Relaxed structures: In5AlAs4Sb2

In In5AlAs4Sb2, one Sb atom in 4 (next to 1 Al and 3 In) was replaced by Se, Sn or Bi. All runs used one cell of 24 atoms, in which the atoms and the lattice relaxed.

Se substituting for Sb (next to 1 Al and 3 In) in In5AlAs4Sb2 (P1), 1 in 4, relaxed in r2SCAN:
24
Lattice="0.0155 4.3973 -7.1371 -0.0148 4.3924 7.1341 11.286 -2.1964 -0.0232" pbc="T T T"
Sb 2.605 4.393 -6.066
In 6.232 2.231 -3.632
In 9.946 4.399 -3.625
Al 2.676 4.396 -3.429
Sb 1.372 2.194 -2.711
As 8.733 2.208 -2.737
As 4.995 4.398 -2.669
Sb 1.37 6.599 -2.724
In 5.108 -0.001 -0.171
In 8.73 2.213 -0.081
In 8.788 6.579 -0.06
In 5.143 4.397 -0.013
In 1.15 2.17 0.105
In 1.161 6.606 0.094
As 9.923 0.027 0.847
As 6.257 2.163 0.848
As 6.288 6.628 0.829
As 9.944 4.369 0.865
Se 2.529 4.387 1.055
In 6.226 2.172 3.525
In 9.93 4.397 3.529
Al 2.635 4.392 3.57
As 4.976 4.399 4.306
As 8.732 2.195 4.417

Se substituting for Sb (next to 1 Al and 3 In) in In5AlAs4Sb2 (P1), 1 in 4, relaxed in PBEsol:
24
Lattice="0.0153 4.3828 -7.0996 -0.0145 4.3768 7.0959 11.2321 -2.1888 -0.0225" pbc="T T T"
Sb 2.6 4.377 -6.029
In 6.202 2.23 -3.612
In 9.898 4.385 -3.608
Al 2.663 4.382 -3.398
Sb 1.36 2.185 -2.697
As 8.692 2.203 -2.725
Sb 1.358 6.58 -2.712
As 4.981 4.384 -2.643
In 5.082 -0.001 -0.183
In 8.684 2.208 -0.081
In 8.751 6.552 -0.061
In 5.115 4.381 0.004
In 1.144 2.155 0.108
In 1.159 6.586 0.096
As 9.868 0.028 0.839
As 6.223 2.149 0.848
As 6.258 6.612 0.824
As 9.896 4.352 0.861
Se 2.512 4.369 1.029
In 6.198 2.16 3.512
Al 2.619 4.377 3.544
In 9.881 4.384 3.513
As 4.961 4.386 4.27
As 8.695 2.188 4.392

Sn substituting for Sb (next to 1 Al and 3 In) in In5AlAs4Sb2 (P1), 1 in 4, relaxed in r2SCAN:
24
Lattice="0.0041 4.3149 -7.2159 -0.0054 4.3144 7.2156 11.4174 -2.1592 -0.0075" pbc="T T T"
Sb 2.578 4.314 -6.168
In 6.322 2.148 -3.689
In 10.071 4.311 -3.685
Al 2.707 4.312 -3.501
As 5.067 4.313 -2.775
Sb 1.338 2.156 -2.714
As 8.822 2.156 -2.749
Sb 1.338 6.468 -2.712
In 8.852 2.151 -0.071
In 5.115 4.314 -0.098
In 8.842 6.477 -0.09
In 5.185 -0.002 -0.036
In 1.129 2.239 0.086
In 1.12 6.39 0.088
As 6.39 2.177 0.849
As 10.054 -0.01 0.867
As 10.041 4.324 0.862
As 6.388 6.451 0.851
Sn 2.647 4.317 1.141
In 6.313 2.164 3.524
In 10.065 4.316 3.527
Al 2.721 4.312 3.781
As 8.816 2.157 4.454
As 5.073 4.313 4.512

Sn substituting for Sb (next to 1 Al and 3 In) in In5AlAs4Sb2 (P1), 1 in 4, relaxed in PBEsol:
24
Lattice="0.0027 4.307 -7.1954 0.003 4.2859 7.1828 11.3783 -2.1408 0.0033" pbc="T T T"
Sb 2.563 4.308 -6.159
In 6.304 2.147 -3.673
In 10.038 4.302 -3.676
Al 2.706 4.298 -3.497
As 5.061 4.306 -2.766
Sb 1.332 2.154 -2.713
As 8.793 2.158 -2.737
Sb 1.329 6.441 -2.712
In 8.821 2.149 -0.07
In 5.102 4.311 -0.103
In 8.816 6.454 -0.1
In 5.167 0.007 -0.025
In 1.121 2.238 0.082
In 1.117 6.359 0.077
As 6.363 2.181 0.847
As 6.371 6.43 0.845
As 10.016 -0.005 0.865
As 10.008 4.311 0.86
Sn 2.644 4.301 1.144
In 6.301 2.155 3.51
In 10.039 4.298 3.514
Al 2.728 4.279 3.784
As 8.794 2.148 4.436
As 5.077 4.294 4.502

Bi substituting for Sb (next to 1 Al and 3 In) in In5AlAs4Sb2 (P1), 1 in 4, relaxed in r2SCAN:
24
Lattice="0.0102 4.3735 -7.2176 -0.0115 4.3733 7.2176 11.3706 -2.1884 -0.0171" pbc="T T T"
Sb 2.582 4.374 -6.142
In 6.301 2.178 -3.688
In 10.027 4.374 -3.689
Al 2.691 4.372 -3.485
As 8.803 2.185 -2.763
As 5.06 4.372 -2.781
Sb 1.345 2.188 -2.711
Sb 1.345 6.555 -2.709
In 5.147 0 -0.066
In 8.825 2.181 -0.085
In 5.184 4.37 -0.118
In 8.805 6.565 -0.084
In 1.116 2.163 0.085
In 1.111 6.586 0.087
As 6.356 2.186 0.845
As 6.343 6.558 0.848
As 9.99 -0.006 0.864
As 9.98 4.38 0.86
Bi 2.586 4.375 1.089
In 6.29 2.191 3.526
In 10.016 4.371 3.525
Al 2.689 4.371 3.798
As 8.789 2.187 4.455
As 5.055 4.371 4.483

Bi substituting for Sb (next to 1 Al and 3 In) in In5AlAs4Sb2 (P1), 1 in 4, relaxed in PBEsol:
24
Lattice="0.0102 4.3568 -7.1823 -0.012 4.3567 7.1822 11.3263 -2.1807 -0.0175" pbc="T T T"
Sb 2.572 4.357 -6.116
In 6.279 2.169 -3.672
In 9.986 4.358 -3.672
Al 2.68 4.354 -3.464
As 8.771 2.177 -2.752
As 5.048 4.354 -2.771
Sb 1.334 2.18 -2.7
Sb 1.332 6.528 -2.697
In 5.127 0 -0.064
In 8.79 2.173 -0.086
In 5.164 4.353 -0.121
In 8.769 6.541 -0.084
In 1.11 2.155 0.086
In 1.104 6.56 0.088
As 6.33 2.179 0.839
As 6.315 6.531 0.843
As 9.949 -0.006 0.858
As 9.938 4.363 0.854
Bi 2.579 4.358 1.087
In 6.267 2.184 3.507
In 9.975 4.354 3.506
Al 2.678 4.353 3.792
As 8.756 2.179 4.431
As 5.045 4.354 4.463
